Relaxed structures: ZrWO5

In ZrWO5, every Zr atom was replaced by Nb or Sn. Each began in the structure of ZrWO5, and the atoms and the lattice relaxed within its symmetry.

NbWO5 (I4mm), unstable to distortion according to a learned potential, relaxed in PBEsol (VASP):
{"group": "I4mm", "cell": {"a": 5.239, "c": 9.339}, "sites": [["Nb", "2a", 0, 0, 0.2003], ["O", "2a", 0, 0, 0.9965], ["O", "8c", 0.2466, 0.2466, 0.7508], ["W", "2a", 0, 0, 0.8]]}

NbWO5 (I4mm), held on the lattice of ZrWO5, relaxed in PBEsol (VASP):
{"group": "I4mm", "cell": {"a": 5.303, "c": 9.725}, "sites": [["Nb", "2a", 0, 0, 0.1975], ["O", "2a", 0, 0, 0.9952], ["O", "8c", 0.2462, 0.2462, 0.7512], ["W", "2a", 0, 0, 0.8026]]}
